Relaxed structures: SiC

The amount of B in SiC was varied, by putting it in place of one Si atom (site 1 of 2) in cells of 32 and 8 atoms. In each cell the atoms and the lattice relaxed.

B substituting for Si (site 1 of 2) in SiC (P63mc), 6.25% B, relaxed in PBEsol (Quantum ESPRESSO):
{"group": "P3m1", "cell": {"a": 6.114, "c": 10.002}, "sites": [["B", "1a", 0, 0, 0.9364], ["C", "1a", 0, 0, 0.7632], ["C", "1b", "1/3", "2/3", 0.2465], ["C", "1c", "2/3", "1/3", 0.001], ["C", "1c", "2/3", "1/3", 0.5], ["C", "3d", 0.1569, 0.3137, 0.9954], ["C", "3d", 0.1662, 0.3324, 0.5021], ["C", "3d", 0.3328, 0.1664, 0.2497], ["C", "3d", 0.5003, 0.0006, 0.75], ["Si", "1b", "1/3", "2/3", 0.4379], ["Si", "1c", "2/3", "1/3", 0.1882], ["Si", "1c", "2/3", "1/3", 0.6882], ["Si", "3d", 0.0005, 0.5003, 0.9382], ["Si", "3d", 0.1644, 0.3289, 0.6919], ["Si", "3d", 0.1651, 0.3302, 0.1835], ["Si", "3d", 0.3325, 0.1662, 0.4381]]}

B substituting for Si (site 1 of 2) in SiC (P63mc), 25% B, relaxed in PBEsol (Quantum ESPRESSO):
8
Lattice="0.1226 -2.6167 1.5617 0 2.5726 1.4853 -9.935 0.2309 -0.3999" pbc="T T T"
C -5.037 0.105 -0.154
Si -6.922 0.074 -0.1
Si -4.347 0.952 1.349
C -2.462 0.993 1.278
C -7.492 -0.82 1.448
B -9.076 -0.845 1.491
C -9.789 0.422 2.268
Si -1.726 0.13 2.774
